Relaxed structures: TiAs

Films of TiAs with (11-20) faces were cut to different thicknesses. Each has the bulk's composition, and bare surfaces. The in-plane lattice was held at the bulk's, and all atoms relaxed.

TiAs (P63/mmc), relaxed in PBEsol:
{"group": "P6_3/mmc", "cell": {"a": 3.598, "c": 11.966}, "sites": [["As", "2a", 0, 0, 0], ["As", "2d", "1/3", "2/3", 0.75], ["Ti", "4f", "1/3", "2/3", 0.1171]]}

The (11-20) surface of TiAs (P63/mmc), 3.6 Å film, relaxed in PBEsol:
16
Lattice="11.9659 0 0 0 6.2314 0 0 0 14.7989" pbc="T T F"
As 2.991 0 6.187
As 8.974 0 6.187
As 0 3.116 6.187
As 5.983 3.116 6.187
Ti 1.496 1.558 7.4
Ti 4.487 1.558 7.4
Ti 7.479 1.558 7.399
Ti 10.47 1.558 7.399
Ti 1.496 4.674 7.399
Ti 4.487 4.674 7.399
Ti 7.479 4.673 7.4
Ti 10.47 4.673 7.4
As 0 0 8.612
As 5.983 0 8.612
As 2.991 3.116 8.612
As 8.974 3.115 8.612

The (11-20) surface of TiAs (P63/mmc), 5.4 Å film, relaxed in PBEsol:
24
Lattice="11.9659 0 0 0 6.2314 0 0 0 16.5978" pbc="T T F"
As 0 3.116 6.282
As 5.983 3.116 6.282
As 2.991 0.79 6.481
As 8.974 5.441 6.481
Ti 7.41 1.154 6.76
Ti 10.539 1.154 6.76
Ti 1.427 5.078 6.76
Ti 4.556 5.078 6.76
As 0 0 8.299
As 5.983 0 8.299
Ti 1.438 1.971 8.299
Ti 4.545 1.971 8.299
As 8.974 2.265 8.299
As 2.991 3.967 8.299
Ti 7.421 4.26 8.299
Ti 10.528 4.26 8.299
Ti 7.41 1.154 9.838
Ti 10.539 1.154 9.838
Ti 1.427 5.078 9.838
Ti 4.556 5.078 9.838
As 2.991 0.79 10.117
As 8.974 5.441 10.117
As 0 3.116 10.316
As 5.983 3.116 10.316

The (11-20) surface of TiAs (P63/mmc), 7.2 Å film, relaxed in PBEsol:
32
Lattice="11.9659 0 0 0 6.2314 0 0 0 18.3967" pbc="T T F"
As 0 3.116 6.21
As 5.983 3.116 6.21
As 2.991 0.717 6.443
As 8.974 5.514 6.443
Ti 7.368 1.155 6.885
Ti 10.581 1.155 6.885
Ti 1.385 5.076 6.885
Ti 4.598 5.076 6.885
Ti 1.452 2.011 8.079
Ti 4.531 2.011 8.079
Ti 7.435 4.22 8.079
Ti 10.514 4.22 8.079
As 8.974 2.181 8.432
As 2.991 4.051 8.432
As 0 0 8.502
As 5.983 0 8.502
As 0 3.116 9.895
As 5.983 3.116 9.895
As 2.991 0.935 9.965
As 8.974 5.297 9.965
Ti 7.435 1.104 10.318
Ti 10.514 1.104 10.318
Ti 1.452 5.127 10.318
Ti 4.531 5.127 10.318
Ti 1.385 1.96 11.512
Ti 4.598 1.96 11.512
Ti 7.368 4.271 11.512
Ti 10.581 4.271 11.512
As 8.974 2.398 11.953
As 2.991 3.833 11.953
As 0 0 12.187
As 5.983 0 12.187

The (11-20) surface of TiAs (P63/mmc), 9.0 Å film, relaxed in PBEsol:
40
Lattice="11.9659 0 0 0 6.2314 0 0 0 20.1956" pbc="T T F"
As 0 3.116 6.257
As 5.983 3.116 6.257
As 2.991 0.801 6.467
As 8.974 5.43 6.467
Ti 7.444 1.167 6.799
Ti 10.505 1.167 6.799
Ti 1.461 5.065 6.799
Ti 4.522 5.065 6.799
Ti 1.429 2.012 8.183
Ti 4.554 2.012 8.183
Ti 7.412 4.219 8.183
Ti 10.537 4.219 8.183
As 0 0 8.321
As 5.983 0 8.321
As 8.974 2.197 8.416
As 2.991 4.035 8.416
As 2.991 1.046 10.098
Ti 7.378 1.039 10.098
Ti 10.571 1.039 10.098
As 0 3.116 10.098
As 5.983 3.116 10.098
Ti 1.395 5.193 10.098
Ti 4.588 5.193 10.098
As 8.974 5.186 10.098
As 8.974 2.197 11.779
As 2.991 4.035 11.779
As 0 0 11.874
As 5.983 0 11.874
Ti 1.429 2.012 12.013
Ti 4.554 2.012 12.013
Ti 7.412 4.219 12.013
Ti 10.537 4.219 12.013
Ti 7.444 1.167 13.396
Ti 10.505 1.167 13.396
Ti 1.461 5.065 13.396
Ti 4.522 5.065 13.396
As 2.991 0.801 13.729
As 8.974 5.43 13.729
As 0 3.116 13.939
As 5.983 3.116 13.939
